Crystal record: Co2PtNiAl2 (P4mm)

The starting structure is that of CoAl (Pm-3m), with 1/3 of the Co replaced by Ni and 1/3 of the Al replaced by Pt in one ordered arrangement.

Method
Structure relaxed by r2SCAN in the program VASP. Also run on that structure: PBEsol+SOC (VASP). Relaxed separately: PBEsol (VASP).

Computing times, on virtual CPUs of a shared Intel Xeon server
Method | k-points | One run
r2SCAN (VASP) | 14×14×4 | not given
r2SCAN (GPAW) | 14×14×4 | 9.8 min on 8 CPUs
PBEsol (VASP) | 14×14×4 | not given
PBEsol+SOC (VASP) | 14×14×4 | not given
PBEsol+DMFT (w2dynamics) | 12×12×4 | not given
One run is the wall time to compute the 6-atom cell from scratch, at fixed geometry with those k-points, plus any analysis of its bands, orbitals and charges, which differs between methods. DMFT's k-points and times are for primitive cells, which can have fewer atoms, and one run covers its bands and all the iterations of its loop.

r2SCAN tends to overstate a metal's moments. The density of states is a broadened average over interpolated bands, and can be 20% or more from the value at the Fermi level itself. Bulk Co2PtNiAl2 was computed with parallel spins. At its relaxed geometry under PBEsol, the lower of two antiparallel starts ends within 15 meV per magnetic atom, so the true order is left open. That test may not hold for r2SCAN, which finds much larger moments.

Structure
The crystal is tetragonal, P4mm (No. 99), with a = 2.809 Å, c = 9.145 Å. Its sites are Al 1a (0, 0, 0.987), 1a (0, 0, 0.674); Co 1b (1/2, 1/2, 0.832), 1b (1/2, 1/2, 0.151); Ni 1b (1/2, 1/2, 0.524); Pt 1a (0, 0, 0.332).

Properties
Formation energy (eV/atom): r2SCAN gives −0.409, PBEsol gives −0.427
Spin moment per atom (μB): r2SCAN gives 0.27, PBEsol gives 0.23, PBEsol+SOC gives 0.24
Volume per atom (Å³): r2SCAN gives 12.03, PBEsol gives 11.84
Bulk modulus (GPa): PBEsol gives 205
Density of states at E_F (states/eV per atom): r2SCAN gives 0.53, PBEsol gives 0.83, PBEsol+SOC gives 0.82
Shear modulus (GPa): PBEsol gives 94

It has no band gap in r2SCAN, and the states at the Fermi level are mainly Co d and Ni d. The force field EAM has no result, as it relaxes the parent to another structure. Dynamical mean-field theory (PBEsol+DMFT in w2dynamics; U = 7.3 eV and J = 0.88 eV on Co d; U = 8.5 eV and J = 0.93 eV on Ni d) describes the paramagnet at 600 K. Such results depend on U and J. The paramagnet is a Fermi liquid. It has a mass enhancement of 1.8 and unscreened d moments of up to 0.7 μB.

Stability
At 0 K, PBEsol finds no imaginary vibration at the zone centre, though the machine-learned potential MACE-MPA-0 finds a vibration that is very soft or unstable.